Crystal record: CaIn2O4 (Cmcm)

This crystal was built from CaSc2O4 (Cmcm) by replacing Sc by In.

Our DFT code relaxed the cell in r2SCAN, with our DFT code's soft PAW datasets, plane waves to 500 eV, Gaussian smearing of 0.02 eV. That geometry also served for G0W0@r2SCAN (VASP). A copy was also relaxed with PBEsol (our DFT code).

Computing times, on virtual CPUs of a shared AMD EPYC server
Method | k-points | One run
r2SCAN (our DFT code) | 8×8×3 | 51 s on 1 CPU
PBEsol (our DFT code) | 8×8×3 | 42 s on 1 CPU
OFR2 (VASP) | 8×8×3 | not given
r2SCAN+D3(BJ) (our DFT code) | 8×8×3 | 30 s on 1 CPU
HSE06 (our DFT code) | 5×5×2 | 62 s on 2 CPUs
DD-PBE0+SOC (our DFT code) | 5×5×2 | 3.1 min on 6 CPUs
G0W0@r2SCAN (VASP) | 4×4×1 | not given
evGW0@PBEsol (VASP) | 4×4×1 | not given
G0W0+BSE (VASP) | 8×8×2 | not given
One run is the wall time to compute the 14-atom cell from scratch, at fixed geometry with those k-points, plus any analysis of its bands, orbitals and charges, which differs between methods. One run of DD-PBE0+SOC (our DFT code) leaves out the run for its permittivity. The time of a method with +BSE in its name includes its semilocal bands and screening, but not the run whose gap it borrows.

The G0W0@r2SCAN gap is rough, as its basis and k-mesh aren't fully converged. For the thermal conductivity, force constants were fitted to randomly displaced supercells, with k-meshes of their own, for the phonons' Boltzmann equation with three-phonon, four-phonon and isotope scattering. The crystal is perfect, ordered and at its 0 K volume, and conduction and scattering by electrons are left out. With r2SCAN or PBEsol, half of about 90 measured crystals came within a fifth and nine in ten within a factor of 2, not counting the softest and most anharmonic, for which no value is given. Heat that tunnels between modes is added, by Wigner's formula. A learned potential lacks long-range dipole forces, and is typically 10 to 25% from DFT.

Orthorhombic, Cmcm (No. 63), with a = 3.202 Å, b = 10.572 Å, c = 10.459 Å
O 4a (0, 0, 0), 4c (0, 0.5432, 1/4), 8f (0, 0.2727, 0.1125)
Ca 4c (0, 0.1117, 3/4)
In 8f (0, 0.6341, 0.0725)

At 0 K, r2SCAN finds no imaginary vibration at the zone centre.

Property | Method and value
Band gap (eV) | r2SCAN gives 2.36, G0W0@r2SCAN gives 3.27, PBEsol gives 1.74
Formation energy (eV/atom) | r2SCAN gives −2.250, PBEsol gives −2.052
Volume per atom (Å³) | r2SCAN gives 12.64, PBEsol gives 12.58
Mean lattice thermal conductivity at 300 K (W/(m K)) | r2SCAN gives 7.18, PBEsol gives 5.50

In r2SCAN the valence edge is mainly O p; the conduction edge is mainly In s and O s. The self-consistent evGW0@PBEsol in the program VASP gives a band gap of 3.13 eV. Excitons were added by the Bethe-Salpeter equation (G0W0+BSE, in VASP), on r2SCAN bands moved rigidly to the gap of G0W0@r2SCAN. The equation's k-mesh and limited bands can put its refractive index 5% off, or 10% near the absorption edge. Too narrow a borrowed gap puts the excitons too low by as much, and an index too high. In G0W0+BSE, the mean refractive index at 589 nm is 2.15.